Relaxed structures: LiInW2O8

One point defect at a time was put into LiInW2O8: O vacancy (site 2 of 4); O vacancy (site 3 of 4); W vacancy. The perfect cell has 48 atoms. Its lattice was held, and the atoms relaxed.

LiInW2O8 (C2/c), relaxed in HSE06:
{"group": "C2/c", "cell": {"a": 9.62, "b": 11.732, "c": 4.937, "beta": 91.13}, "sites": [["In", "4e", 0, 0.3349, 0.25], ["Li", "4e", 0, 0.1367, 0.75], ["O", "8f", 0.1217, 0.1872, 0.1012], ["O", "8f", 0.1296, 0.3206, 0.6027], ["O", "8f", 0.1445, 0.0475, 0.5493], ["O", "8f", 0.1452, 0.4459, 0.0663], ["W", "8f", 0.2429, 0.0891, 0.2436]]}

LiInW2O8 (C2/c), relaxed in PBEsol:
{"group": "C2/c", "cell": {"a": 9.593, "b": 11.649, "c": 4.944, "beta": 91.02}, "sites": [["In", "4e", 0, 0.3364, 0.25], ["Li", "4e", 0, 0.1493, 0.75], ["O", "8f", 0.1207, 0.1882, 0.0997], ["O", "8f", 0.1281, 0.3171, 0.6049], ["O", "8f", 0.1441, 0.0492, 0.5561], ["O", "8f", 0.1446, 0.4478, 0.0636], ["W", "8f", 0.2424, 0.0893, 0.2474]]}

A neutral O vacancy (site 2 of 4) in LiInW2O8 (C2/c), 48-atom cell, relaxed in HSE06 (doubtful: the result may have an error that comes from the set-up or the analysis):
47
Lattice="4.7144 -5.8661 4.9343 4.7144 5.8661 4.9343 -4.9057 5.8661 4.9378" pbc="T T T"
O -1.268 2.17 1.951
O 1.317 0.616 2.711
Li -0.382 1.001 3.287
W 2.331 -0.99 3.605
O 3.583 3.718 4.447
O 3.458 -2.022 4.509
O -1.279 3.771 4.505
O 3.294 0.729 4.594
O 1.269 -0.412 5.162
O -3.502 5.309 5.231
O 1.334 5.2 5.289
In 0.436 3.191 5.798
In 4.698 -1.997 6.235
W 2.268 0.934 6.196
Li 4.701 4.259 6.204
W -2.565 6.937 6.163
W 2.271 6.884 6.19
O 3.42 2.125 6.852
O -1.31 2.202 6.929
O -1.372 8.018 6.911
O 3.301 -0.621 7.116
O -1.563 5.296 7.096
O 3.283 5.359 7.223
O 1.226 0.584 7.654
O 6.038 0.673 7.751
O 1.214 6.509 7.758
O 5.833 3.724 7.914
O 1.061 3.751 7.905
O 5.919 -2.072 7.962
In 4.626 2.02 8.627
In -0.148 7.874 8.646
W 2.234 -1.05 8.712
W 7.155 -0.989 8.672
Li -0.182 1.683 8.664
W 2.206 4.817 8.69
O 3.417 3.701 9.378
O 3.207 0.682 9.523
O 8.031 0.602 9.619
O 3.19 6.451 9.66
O 1.148 5.232 10.224
O 5.797 2.111 10.391
O 0.966 2.201 10.385
O 1.025 8.023 10.401
Li 4.6 4.374 11.068
W 2.236 6.954 11.157
O 3.186 5.342 12.084
O 5.789 3.709 12.877

A neutral O vacancy (site 2 of 4) in LiInW2O8 (C2/c), 48-atom cell, relaxed in PBEsol (doubtful: the result may have an error that comes from the set-up or the analysis):
47
Lattice="4.7057 -5.8247 4.9459 4.7057 5.8247 4.9459 -4.8877 5.8247 4.9407" pbc="T T T"
O -1.258 2.174 1.958
O 1.331 0.635 2.753
Li -0.376 1.036 3.29
W 2.334 -0.984 3.613
O 3.474 -2.031 4.515
O -1.285 3.724 4.501
O 3.586 3.692 4.469
O 3.305 0.714 4.601
O 1.272 -0.422 5.184
O -3.512 5.248 5.277
O 1.32 5.19 5.294
In 0.464 3.118 5.769
W 2.313 0.876 6.24
Li 4.659 4.088 6.221
W 2.267 6.84 6.184
W -2.533 6.892 6.189
In 4.708 -1.988 6.254
O 3.431 2.163 6.839
O -1.341 8.015 6.908
O -1.3 2.203 6.954
O 3.311 -0.598 7.135
O -1.532 5.267 7.093
O 3.28 5.309 7.212
O 1.227 0.593 7.706
O 6.008 0.652 7.764
O 1.211 6.451 7.767
O 1.048 3.683 7.932
O 5.82 3.688 7.918
O 5.9 -2.092 7.994
In 4.617 2.004 8.643
W 7.14 -0.973 8.684
Li -0.165 1.8 8.659
W 2.201 4.782 8.689
In -0.133 7.819 8.66
W 2.196 -1.036 8.756
O 3.426 3.673 9.405
O 3.209 0.664 9.546
O 8.021 0.631 9.612
O 3.191 6.43 9.659
O 1.143 5.218 10.235
O 5.772 2.143 10.424
O 0.972 2.182 10.392
O 1.013 8.014 10.432
Li 4.593 4.216 11.093
W 2.237 6.912 11.166
O 3.185 5.295 12.081
O 5.76 3.686 12.869

A neutral O vacancy (site 2 of 4) in LiInW2O8 (C2/c), 48-atom cell, relaxed in r2SCAN (doubtful: the result may have an error that comes from the set-up or the analysis):
47
Lattice="4.708 -5.8323 4.95 4.708 5.8323 4.95 -4.8864 5.8323 4.9412" pbc="T T T"
O -1.257 2.171 1.966
O 1.331 0.618 2.732
Li -0.368 1.026 3.292
W 2.352 -1.004 3.618
O 3.475 -2.058 4.521
O -1.28 3.717 4.513
O 3.591 3.694 4.483
O 3.301 0.701 4.614
O 1.269 -0.433 5.187
O 1.321 5.191 5.295
O -3.496 5.271 5.25
In 0.43 3.198 5.802
W 2.23 0.946 6.207
Li 4.699 4.152 6.219
W -2.549 6.907 6.176
W 2.266 6.863 6.193
In 4.697 -1.965 6.273
O 3.413 2.136 6.855
O -1.345 8 6.918
O -1.293 2.207 6.952
O -1.52 5.249 7.104
O 3.307 -0.609 7.154
O 3.288 5.314 7.228
O 1.218 0.597 7.684
O 6.025 0.656 7.763
O 1.212 6.468 7.766
O 1.049 3.705 7.927
O 5.831 3.69 7.927
O 5.915 -2.09 8.006
In 4.619 1.997 8.635
W 2.228 -1.052 8.736
W 7.161 -0.983 8.69
Li -0.18 1.81 8.685
W 2.213 4.783 8.697
In -0.142 7.818 8.673
O 3.42 3.666 9.41
O 8.024 0.624 9.632
O 3.219 0.668 9.551
O 3.199 6.433 9.668
O 1.151 5.22 10.237
O 5.785 2.147 10.42
O 0.977 2.208 10.402
O 1.028 8.017 10.434
Li 4.613 4.209 11.101
W 2.247 6.926 11.171
O 3.203 5.294 12.094
O 5.773 3.678 12.891

A neutral O vacancy (site 3 of 4) in LiInW2O8 (C2/c), 48-atom cell, relaxed in HSE06:
47
Lattice="4.7144 -5.8661 4.9343 4.7144 5.8661 4.9343 -4.9057 5.8661 4.9378" pbc="T T T"
O -1.213 2.207 2.015
O 1.32 0.544 2.72
W 2.335 -1.079 3.65
Li -0.046 1.638 3.807
O 3.51 -2.166 4.437
O -1.379 3.749 4.458
O 3.504 3.663 4.477
O 3.342 0.582 4.602
O 1.329 -0.599 5.176
O -3.551 5.317 5.202
O 1.066 2.155 5.417
In 0.21 4.426 5.852
W 2.183 1.012 6.133
In 4.681 -1.925 6.204
Li 4.708 4.213 6.202
W -2.63 6.9 6.16
W 2.349 6.922 6.294
O -1.338 2.126 6.943
O 3.428 2.078 6.872
O -1.402 7.954 6.916
O 3.261 -0.662 7.111
O -1.526 5.217 7.07
O 3.211 5.289 7.139
O 1.224 0.562 7.652
O 6.058 0.584 7.736
O 1.224 6.5 7.775
O 5.85 3.648 7.922
O 1.071 3.764 7.911
O 5.876 -2.117 7.956
Li 0.023 2.077 8.414
W 2.142 -1.06 8.632
W 7.172 -1.05 8.581
In 4.624 1.919 8.604
W 2.281 4.789 8.699
In -0.208 7.801 8.669
O 3.459 3.646 9.365
O 3.229 0.608 9.564
O 3.217 6.418 9.625
O 7.865 0.432 9.684
O 1.188 5.211 10.215
O 5.812 2.006 10.391
O 0.962 2.214 10.383
O 1.028 8.015 10.39
Li 4.668 4.192 11.06
W 2.241 6.936 11.119
O 3.215 5.22 12.05
O 5.693 3.658 12.851

A neutral O vacancy (site 3 of 4) in LiInW2O8 (C2/c), 48-atom cell, relaxed in PBEsol:
47
Lattice="4.7057 -5.8247 4.9459 4.7057 5.8247 4.9459 -4.8877 5.8247 4.9407" pbc="T T T"
O -1.199 2.204 2.024
O 1.313 0.56 2.756
W 2.326 -1.071 3.671
Li -0.067 1.778 3.805
O 3.513 -2.185 4.442
O 3.506 3.635 4.496
O -1.345 3.679 4.455
O 3.337 0.565 4.626
O 1.322 -0.608 5.214
O -3.536 5.258 5.234
O 1.047 2.166 5.433
In 0.233 4.395 5.867
In 4.676 -1.896 6.21
W 2.167 1.009 6.162
Li 4.7 4.052 6.206
W -2.618 6.849 6.183
W 2.354 6.873 6.288
O 3.429 2.103 6.872
O -1.376 7.937 6.914
O -1.313 2.134 6.956
O 3.268 -0.635 7.135
O -1.51 5.192 7.087
O 3.217 5.238 7.121
O 1.219 0.569 7.697
O 6.044 0.565 7.742
O 1.226 6.441 7.779
O 5.827 3.611 7.933
O 1.064 3.723 7.921
O 5.855 -2.138 7.979
Li -0.011 2.082 8.469
W 7.166 -1.042 8.573
In 4.61 1.892 8.615
W 2.152 -1.061 8.663
W 2.289 4.761 8.7
In -0.202 7.735 8.681
O 3.47 3.614 9.391
O 3.24 0.579 9.591
O 3.223 6.404 9.615
O 7.864 0.45 9.671
O 1.191 5.202 10.221
O 5.789 2.018 10.414
O 0.961 2.204 10.389
O 1.019 8.007 10.418
Li 4.67 4.031 11.077
W 2.249 6.903 11.121
O 3.232 5.174 12.035
O 5.685 3.618 12.868

A neutral O vacancy (site 3 of 4) in LiInW2O8 (C2/c), 48-atom cell, relaxed in r2SCAN:
47
Lattice="4.708 -5.8323 4.95 4.708 5.8323 4.95 -4.8864 5.8323 4.9412" pbc="T T T"
O -1.197 2.209 2.026
O 1.314 0.561 2.747
W 2.327 -1.082 3.674
Li -0.06 1.745 3.797
O 3.507 -2.188 4.451
O 3.508 3.634 4.502
O -1.354 3.689 4.462
O 3.34 0.569 4.633
O 1.321 -0.611 5.209
O -3.54 5.266 5.228
O 1.05 2.164 5.429
In 0.223 4.38 5.877
In 4.679 -1.897 6.217
W 2.166 1.015 6.164
Li 4.7 4.081 6.212
W -2.619 6.866 6.181
W 2.361 6.89 6.29
O 3.423 2.1 6.883
O -1.309 2.153 6.95
O -1.38 7.943 6.92
O 3.27 -0.641 7.145
O -1.503 5.192 7.095
O 3.227 5.248 7.137
O 1.216 0.572 7.692
O 6.052 0.578 7.744
O 1.228 6.455 7.774
O 5.833 3.617 7.934
O 1.074 3.726 7.92
O 5.868 -2.134 7.978
Li -0.014 2.068 8.479
W 7.171 -1.05 8.593
In 4.617 1.895 8.622
W 2.15 -1.068 8.667
W 2.294 4.76 8.705
In -0.197 7.743 8.685
O 3.469 3.615 9.399
O 3.242 0.588 9.599
O 3.23 6.41 9.627
O 7.879 0.454 9.685
O 1.194 5.202 10.22
O 5.805 2.024 10.418
O 0.967 2.209 10.392
O 1.029 8.006 10.418
Li 4.666 4.057 11.089
W 2.262 6.921 11.131
O 3.237 5.19 12.057
O 5.693 3.622 12.874

A neutral W vacancy in LiInW2O8 (C2/c), 48-atom cell, relaxed in HSE06:
47
Lattice="4.7144 -5.8661 4.9343 4.7144 5.8661 4.9343 -4.9057 5.8661 4.9378" pbc="T T T"
O 1.154 0.333 1.359
O -1.174 2.166 2.076
W 2.462 -1.116 3.692
Li -0.409 2.007 3.92
O 3.561 3.625 4.445
O 3.482 -2.254 4.517
O 3.358 0.716 4.467
O -1.262 3.714 4.494
O 1.342 -0.41 5.041
O -3.679 5.269 5.174
O 1.333 5.221 5.336
O 1.109 2.28 5.433
W 2.246 1.089 6.066
In 4.788 -2.012 6.213
In -0.078 3.954 6.259
Li 4.655 4.08 6.259
W 2.388 6.909 6.269
O 3.501 2.078 6.87
O 3.29 -0.741 6.975
O -1.232 2.179 6.989
O -1.453 5.204 7.204
O 3.289 5.31 7.241
O 1.263 0.531 7.517
O 6.093 0.637 7.822
O 1.25 6.527 7.795
O 5.881 3.734 7.927
O 5.937 -2.121 7.976
O 1.126 3.798 7.976
W 7.128 -1.043 8.737
W 2.417 -0.894 8.663
Li -0.064 1.45 8.706
In 4.671 2.005 8.702
W 2.339 4.825 8.764
In 0.027 7.917 8.762
O 3.335 0.513 9.303
O 3.476 3.661 9.441
O 8.054 0.548 9.693
O 3.249 6.456 9.704
O 0.925 2.295 10.172
O 1.221 5.277 10.275
O 5.862 2.091 10.467
O 1.096 8.028 10.545
O 1.65 1.477 11.042
W 2.3 6.915 11.242
Li 4.941 4.704 11.449
O 3.22 5.309 12.173
O 5.795 3.766 12.98

A neutral W vacancy in LiInW2O8 (C2/c), 48-atom cell, relaxed in PBEsol:
47
Lattice="4.7057 -5.8247 4.9459 4.7057 5.8247 4.9459 -4.8877 5.8247 4.9407" pbc="T T T"
O 1.162 0.561 1.638
O -1.134 2.172 2.043
W 2.493 -1.117 3.7
Li -0.34 2.043 3.908
O 3.572 3.571 4.428
O 3.541 -2.275 4.519
O 3.371 0.68 4.495
O -1.266 3.688 4.478
O 1.341 -0.432 5.041
O -3.691 5.04 5.182
O 1.346 5.19 5.325
O 1.089 2.225 5.452
W 2.248 1.035 6.14
In -0.066 3.913 6.237
W 2.41 6.86 6.246
In 4.707 -1.858 6.283
Li 4.663 3.95 6.28
O 3.501 2.122 6.877
O 3.225 -0.631 6.992
O -1.221 2.173 7.019
O -1.404 5.199 7.206
O 3.313 5.254 7.219
O 1.223 0.57 7.611
O 6.063 0.591 7.811
O 1.277 6.441 7.781
O 5.9 3.683 7.938
O 5.915 -2.165 7.989
O 1.138 3.703 7.997
W 7.127 -1.052 8.724
Li -0.108 1.628 8.693
In 4.647 1.954 8.702
W 2.262 -0.887 8.795
W 2.352 4.783 8.751
In 0.044 7.821 8.76
O 3.235 0.558 9.393
O 3.527 3.659 9.489
O 8.07 0.545 9.669
O 3.258 6.428 9.685
O 1.034 2.36 10.278
O 1.217 5.257 10.257
O 5.855 2.09 10.464
O 1.092 7.994 10.561
O 1.678 1.551 11.191
W 2.313 6.863 11.235
Li 4.872 4.442 11.262
O 3.221 5.237 12.138
O 5.785 3.68 12.872

A neutral W vacancy in LiInW2O8 (C2/c), 48-atom cell, relaxed in r2SCAN:
47
Lattice="4.708 -5.8323 4.95 4.708 5.8323 4.95 -4.8864 5.8323 4.9412" pbc="T T T"
O 1.171 0.583 1.673
O -1.136 2.177 2.042
W 2.487 -1.121 3.704
Li -0.339 2.038 3.909
O 3.571 3.577 4.434
O 3.539 -2.269 4.526
O 3.373 0.687 4.501
O -1.266 3.692 4.483
O 1.341 -0.435 5.046
O -3.684 5.041 5.184
O 1.347 5.191 5.319
O 1.094 2.228 5.453
W 2.248 1.044 6.146
In -0.062 3.919 6.239
W 2.414 6.875 6.249
In 4.707 -1.858 6.284
Li 4.667 3.968 6.285
O 3.497 2.124 6.885
O 3.23 -0.631 7
O -1.226 2.179 7.019
O -1.406 5.195 7.214
O 3.323 5.26 7.23
O 1.224 0.578 7.613
O 6.065 0.599 7.809
O 1.28 6.456 7.778
O 5.903 3.686 7.945
O 5.927 -2.163 7.983
O 1.15 3.712 7.996
W 7.134 -1.06 8.729
Li -0.112 1.616 8.691
In 4.648 1.951 8.706
W 2.267 -0.895 8.806
W 2.361 4.782 8.755
In 0.04 7.834 8.751
O 3.24 0.551 9.397
O 3.523 3.655 9.497
O 8.077 0.547 9.681
O 3.265 6.436 9.697
O 1.036 2.351 10.291
O 1.223 5.252 10.257
O 5.864 2.088 10.465
O 1.099 7.995 10.55
O 1.687 1.563 11.204
W 2.317 6.879 11.239
Li 4.875 4.458 11.278
O 3.228 5.246 12.151
O 5.791 3.687 12.877
